Relaxed structures: Cu2HgSnSeTe3

In Cu2HgSnSeTe3, a fraction x of the Se atoms was replaced by S. Every composition used one cell of 16 atoms with 2 of these sites, and the atoms and the lattice relaxed.

Cu4Hg2Sn2SeSTe6 (Cm), relaxed in PBEsol (VASP):
{"group": "Cm", "cell": {"a": 11.982, "b": 8.597, "c": 8.592, "beta": 90.52}, "sites": [["Cu", "4b", 0.0025, 0.263, 0.4975], ["Cu", "4b", 0.4925, 0.2769, 0.9971], ["Hg", "2a", 0.2599, 0, 0.7483], ["Hg", "2a", 0.2603, 0.5, 0.2415], ["S", "2a", 0.3931, 0.5, 0.9981], ["Se", "2a", 0.3977, 0, 0.5017], ["Sn", "2a", 0.2601, 0, 0.2638], ["Sn", "2a", 0.2614, 0.5, 0.7693], ["Te", "2a", 0.4016, 0.5, 0.5068], ["Te", "2a", 0.4037, 0, 0.0085], ["Te", "4b", 0.1108, 0.248, 0.2458], ["Te", "4b", 0.1111, 0.251, 0.7526]]}
